Crystal record: SrScHfPt2 (I-4m2)

The starting structure is a calculated one from the Alexandria database (agm005018106).

How was it computed?
Our DFT code relaxed the cell in r2SCAN, with our DFT code's soft PAW datasets, plane waves to 500 eV, Gaussian smearing of 0.1 eV. That geometry also served for the hybrid HSE06 (our DFT code). A copy was also relaxed with PBEsol (our DFT code).

Computing times, on virtual CPUs of a shared AMD EPYC server
Method | k-points | One run
r2SCAN (our DFT code) | 8×8×8 | 58 s on 1 CPU
r2SCAN (VASP) | 8×8×8 | not given
PBEsol (our DFT code) | 8×8×8 | 36 s on 1 CPU
mBEEF (VASP) | 8×8×8 | not given
r2SCAN+SOC (our DFT code) | 8×8×8 | 1.9 min on 1 CPU
HSE06 (our DFT code) | 8×8×8 | 61 s on 8 CPUs
One run is the wall time to compute the 5-atom cell from scratch, at fixed geometry with those k-points, plus any analysis of its bands, orbitals and charges, which differs between methods.

HSE06 tends to make a metal's bands too wide and its moments too large, so a GGA is often nearer to measurement. The density of states is a broadened average over interpolated bands, and can be 20% or more from the value at the Fermi level itself.

Where are the atoms?
data_SrScHfPt2
_symmetry_space_group_name_H-M 'I-4m2'
_symmetry_Int_Tables_number 119
_cell_length_a 4.575
_cell_length_b 4.575
_cell_length_c 11.138
_cell_angle_alpha 90
_cell_angle_beta 90
_cell_angle_gamma 90
loop_
_atom_site_label
_atom_site_fract_x
_atom_site_fract_y
_atom_site_fract_z
Sc1 0.5 0 0.25
Sr1 0 0 0
Hf1 0 0.5 0.25
Pt1 0 0 0.3787

What does the calculation predict?
Property | Method and value
Formation energy (eV/atom) | r2SCAN gives −0.990, PBEsol gives −0.872
Volume per atom (Å³) | r2SCAN gives 23.32, PBEsol gives 22.76
Bulk modulus (GPa) | PBEsol gives 100
Density of states at E_F (states/eV per atom) | r2SCAN gives 0.84, HSE06 gives 0.75, PBEsol gives 0.86
Shear modulus (GPa) | PBEsol gives 29
Debye temperature from elasticity (K) | PBEsol gives 201

It has no band gap in r2SCAN. It has none in HSE06 either.

What is known of its stability?
At 0 K, PBEsol finds no imaginary vibration at the zone centre.